Relaxed structures: In2Ga2N3As

Superlattices of In2Ga2N3As and In2Al2N3As were built with (0001) interfaces. Each has n planes of Ga and then n of Al, and n was varied. Indices refer to the conventional cell of the ordered crystal (P3m1). Each stands free: its atoms and lattice relaxed, so the two kinds of layer share one in-plane lattice. The two pure crystals are given unstrained, in the same structure.

In2AlGaN3As (P3m1), 1 + 1 superlattice, relaxed in r2SCAN (VASP):
{"group": "P3m1", "cell": {"a": 3.541, "c": 11.646}, "sites": [["Al", "1c", "2/3", "1/3", 0.7558], ["As", "1b", "1/3", "2/3", 0.3091], ["Ga", "1c", "2/3", "1/3", 0.2136], ["In", "1b", "1/3", "2/3", 0.5354], ["In", "1b", "1/3", "2/3", 0.9858], ["N", "1b", "1/3", "2/3", 0.7973], ["N", "1c", "2/3", "1/3", 0.0472], ["N", "1c", "2/3", "1/3", 0.5958]]}

In2AlGaN3As (P3m1), 1 + 1 superlattice, relaxed in PBEsol (VASP):
{"group": "P3m1", "cell": {"a": 3.524, "c": 11.684}, "sites": [["Al", "1c", "2/3", "1/3", 0.7567], ["As", "1b", "1/3", "2/3", 0.3103], ["Ga", "1c", "2/3", "1/3", 0.2114], ["In", "1b", "1/3", "2/3", 0.5364], ["In", "1b", "1/3", "2/3", 0.9847], ["N", "1b", "1/3", "2/3", 0.7974], ["N", "1c", "2/3", "1/3", 0.0468], ["N", "1c", "2/3", "1/3", 0.5962]]}

In2AlGaN3As (P3m1), 2 + 2 superlattice, relaxed in r2SCAN (VASP):
{"group": "P3m1", "cell": {"a": 3.551, "c": 23.311}, "sites": [["Al", "1c", "2/3", "1/3", 0.3788], ["Al", "1c", "2/3", "1/3", 0.6045], ["As", "1b", "1/3", "2/3", 0.1556], ["As", "1b", "1/3", "2/3", 0.6523], ["Ga", "1c", "2/3", "1/3", 0.1076], ["Ga", "1c", "2/3", "1/3", 0.8774], ["In", "1b", "1/3", "2/3", 0.2689], ["In", "1b", "1/3", "2/3", 0.4935], ["In", "1b", "1/3", "2/3", 0.7648], ["In", "1b", "1/3", "2/3", 0.9938], ["N", "1b", "1/3", "2/3", 0.3995], ["N", "1b", "1/3", "2/3", 0.9004], ["N", "1c", "2/3", "1/3", 0.0249], ["N", "1c", "2/3", "1/3", 0.2989], ["N", "1c", "2/3", "1/3", 0.5244], ["N", "1c", "2/3", "1/3", 0.7946]]}

In2AlGaN3As (P3m1), 2 + 2 superlattice, relaxed in PBEsol (VASP):
{"group": "P3m1", "cell": {"a": 3.535, "c": 23.368}, "sites": [["Al", "1c", "2/3", "1/3", 0.3788], ["Al", "1c", "2/3", "1/3", 0.6036], ["As", "1b", "1/3", "2/3", 0.156], ["As", "1b", "1/3", "2/3", 0.6534], ["Ga", "1c", "2/3", "1/3", 0.107], ["Ga", "1c", "2/3", "1/3", 0.8782], ["In", "1b", "1/3", "2/3", 0.2687], ["In", "1b", "1/3", "2/3", 0.4926], ["In", "1b", "1/3", "2/3", 0.7657], ["In", "1b", "1/3", "2/3", 0.9937], ["N", "1b", "1/3", "2/3", 0.3992], ["N", "1b", "1/3", "2/3", 0.9007], ["N", "1c", "2/3", "1/3", 0.0248], ["N", "1c", "2/3", "1/3", 0.2986], ["N", "1c", "2/3", "1/3", 0.5236], ["N", "1c", "2/3", "1/3", 0.7954]]}

In2Al2N3As (P3m1), relaxed in r2SCAN (VASP):
{"group": "P3m1", "cell": {"a": 3.534, "c": 11.608}, "sites": [["Al", "1c", "2/3", "1/3", 0.211], ["Al", "1c", "2/3", "1/3", 0.7558], ["As", "1b", "1/3", "2/3", 0.3082], ["In", "1b", "1/3", "2/3", 0.5335], ["In", "1b", "1/3", "2/3", 0.9867], ["N", "1b", "1/3", "2/3", 0.7985], ["N", "1c", "2/3", "1/3", 0.0505], ["N", "1c", "2/3", "1/3", 0.5957]]}

In2Al2N3As (P3m1), relaxed in PBEsol (VASP):
{"group": "P3m1", "cell": {"a": 3.517, "c": 11.667}, "sites": [["Al", "1c", "2/3", "1/3", 0.2089], ["Al", "1c", "2/3", "1/3", 0.7567], ["As", "1b", "1/3", "2/3", 0.3103], ["In", "1b", "1/3", "2/3", 0.5349], ["In", "1b", "1/3", "2/3", 0.9853], ["N", "1b", "1/3", "2/3", 0.7984], ["N", "1c", "2/3", "1/3", 0.0492], ["N", "1c", "2/3", "1/3", 0.5963]]}
